Relaxed structures: Hf5Te4

Biaxial strain was applied to Hf5Te4 in the (001) plane. Positive strain is tensile. The atoms and the rest of the lattice relaxed, so that the only stress is the imposed one.

Hf5Te4 (I4/m), -0.5% biaxial strain in the (001) plane, relaxed in r2SCAN (VASP):
{"group": "I4/m", "cell": {"a": 10.651, "c": 3.807}, "sites": [["Hf", "2a", 0, 0, 0], ["Hf", "8h", 0.1314, 0.8108, 0.5], ["Te", "8h", 0.0518, 0.2843, 0]]}

Hf5Te4 (I4/m), -0.5% biaxial strain in the (001) plane, relaxed in PBEsol (Quantum ESPRESSO):
{"group": "I4/m", "cell": {"a": 10.573, "c": 3.752}, "sites": [["Hf", "2a", 0, 0, 0], ["Hf", "8h", 0.1322, 0.811, 0.5], ["Te", "8h", 0.0504, 0.2877, 0]]}

Hf5Te4 (I4/m), +0.5% biaxial strain in the (001) plane, relaxed in r2SCAN (VASP):
{"group": "I4/m", "cell": {"a": 10.758, "c": 3.764}, "sites": [["Hf", "2a", 0, 0, 0], ["Hf", "8h", 0.1315, 0.8096, 0.5], ["Te", "8h", 0.0523, 0.2834, 0]]}

Hf5Te4 (I4/m), +0.5% biaxial strain in the (001) plane, relaxed in PBEsol (Quantum ESPRESSO):
{"group": "I4/m", "cell": {"a": 10.68, "c": 3.709}, "sites": [["Hf", "2a", 0, 0, 0], ["Hf", "8h", 0.1322, 0.8097, 0.5], ["Te", "8h", 0.0512, 0.2867, 0]]}

Hf5Te4 (I4/m), +1% biaxial strain in the (001) plane, relaxed in r2SCAN (VASP):
{"group": "I4/m", "cell": {"a": 10.812, "c": 3.739}, "sites": [["Hf", "2a", 0, 0, 0], ["Hf", "8h", 0.1318, 0.8088, 0.5], ["Te", "8h", 0.0523, 0.283, 0]]}

Hf5Te4 (I4/m), +1% biaxial strain in the (001) plane, relaxed in PBEsol (Quantum ESPRESSO):
{"group": "I4/m", "cell": {"a": 10.733, "c": 3.687}, "sites": [["Hf", "2a", 0, 0, 0], ["Hf", "8h", 0.1323, 0.809, 0.5], ["Te", "8h", 0.0515, 0.2862, 0]]}

Hf5Te4 (I4/m), +1% biaxial strain in the (001) plane, other dimensions held, relaxed in r2SCAN (VASP):
{"group": "I4/m", "cell": {"a": 10.812, "c": 3.787}, "sites": [["Hf", "2a", 0, 0, 0], ["Hf", "8h", 0.1307, 0.8098, 0.5], ["Te", "8h", 0.0531, 0.2821, 0]]}

Hf5Te4 (I4/m), +1% biaxial strain in the (001) plane, other dimensions held, relaxed in PBEsol (Quantum ESPRESSO):
{"group": "I4/m", "cell": {"a": 10.733, "c": 3.732}, "sites": [["Hf", "2a", 0, 0, 0], ["Hf", "8h", 0.1314, 0.8098, 0.5], ["Te", "8h", 0.052, 0.2853, 0]]}
